Relaxed structures: Co6PtNi

A uniaxial stress strained Co6PtNi along [0001]. Positive strain is tensile. The atoms and the rest of the lattice relaxed, so that the only stress is the imposed one.

Co6PtNi (P-6m2), -1.6% uniaxial strain along [0001], spin-polarized, relaxed in PBEsol (VASP):
{"group": "P-6m2", "cell": {"a": 5.052, "c": 3.967}, "sites": [["Co", "3j", 0.1577, 0.3154, 0], ["Co", "3k", 0.3327, 0.1663, 0.5], ["Ni", "1e", "2/3", "1/3", 0], ["Pt", "1d", "1/3", "2/3", 0.5]]}

Co6PtNi (P-6m2), -0.8% uniaxial strain along [0001], spin-polarized, relaxed in PBEsol (VASP):
{"group": "P-6m2", "cell": {"a": 5.041, "c": 3.999}, "sites": [["Co", "3j", 0.1581, 0.3163, 0], ["Co", "3k", 0.3323, 0.1662, 0.5], ["Ni", "1e", "2/3", "1/3", 0], ["Pt", "1d", "1/3", "2/3", 0.5]]}

Co6PtNi (P-6m2), +0.8% uniaxial strain along [0001], spin-polarized, relaxed in PBEsol (VASP):
{"group": "P-6m2", "cell": {"a": 5.022, "c": 4.064}, "sites": [["Co", "3j", 0.1589, 0.3178, 0], ["Co", "3k", 0.3317, 0.1659, 0.5], ["Ni", "1e", "2/3", "1/3", 0], ["Pt", "1d", "1/3", "2/3", 0.5]]}

Co6PtNi (P-6m2), +1.6% uniaxial strain along [0001], spin-polarized, relaxed in PBEsol (VASP):
{"group": "P-6m2", "cell": {"a": 5.013, "c": 4.096}, "sites": [["Co", "3j", 0.1593, 0.3186, 0], ["Co", "3k", 0.3315, 0.1657, 0.5], ["Ni", "1e", "2/3", "1/3", 0], ["Pt", "1d", "1/3", "2/3", 0.5]]}

Co6PtNi (P-6m2), +1.6% uniaxial strain along [0001], other dimensions held, spin-polarized, relaxed in PBEsol (VASP):
{"group": "P-6m2", "cell": {"a": 5.031, "c": 4.096}, "sites": [["Co", "3j", 0.1591, 0.3182, 0], ["Co", "3k", 0.3314, 0.1657, 0.5], ["Ni", "1e", "2/3", "1/3", 0], ["Pt", "1d", "1/3", "2/3", 0.5]]}
